Relaxed structures: Sc2Si2O7

In Sc2Si2O7, every Sc atom was replaced by Y, La or Lu. Each began in the structure of Sc2Si2O7, and the atoms and the lattice relaxed within its symmetry.

Y2Si2O7 (Fd-3m), relaxed in PBEsol (VASP):
{"group": "Fd-3m", "origin": 2, "cell": {"a": 9.603}, "sites": [["O", "8a", 0.125, 0.125, 0.125], ["O", "48f", 0.0704, 0.375, 0.875], ["Si", "16d", 0, 0, 0.5], ["Y", "16c", 0, 0, 0]]}

La2Si2O7 (Fd-3m), relaxed in r2SCAN (VASP):
{"group": "Fd-3m", "origin": 2, "cell": {"a": 9.991}, "sites": [["La", "16c", 0, 0, 0], ["O", "8a", 0.125, 0.125, 0.125], ["O", "48f", 0.0646, 0.375, 0.875], ["Si", "16d", 0, 0, 0.5]]}

La2Si2O7 (Fd-3m), relaxed in PBEsol (VASP):
{"group": "Fd-3m", "origin": 2, "cell": {"a": 9.97}, "sites": [["La", "16c", 0, 0, 0], ["O", "8a", 0.125, 0.125, 0.125], ["O", "48f", 0.0656, 0.375, 0.875], ["Si", "16d", 0, 0, 0.5]]}

Lu2Si2O7 (Fd-3m), relaxed in r2SCAN (VASP):
{"group": "Fd-3m", "origin": 2, "cell": {"a": 9.528}, "sites": [["Lu", "16c", 0, 0, 0], ["O", "8a", 0.125, 0.125, 0.125], ["O", "48f", 0.0708, 0.375, 0.875], ["Si", "16d", 0, 0, 0.5]]}

Lu2Si2O7 (Fd-3m), held on the lattice of Sc2Si2O7, relaxed in r2SCAN (VASP):
{"group": "Fd-3m", "origin": 2, "cell": {"a": 9.301}, "sites": [["Lu", "16c", 0, 0, 0], ["O", "8a", 0.125, 0.125, 0.125], ["O", "48f", 0.071, 0.375, 0.875], ["Si", "16d", 0, 0, 0.5]]}

Lu2Si2O7 (Fd-3m), held on the lattice of Sc2Si2O7, relaxed in PBEsol (VASP):
{"group": "Fd-3m", "origin": 2, "cell": {"a": 9.292}, "sites": [["Lu", "16c", 0, 0, 0], ["O", "8a", 0.125, 0.125, 0.125], ["O", "48f", 0.0717, 0.375, 0.875], ["Si", "16d", 0, 0, 0.5]]}
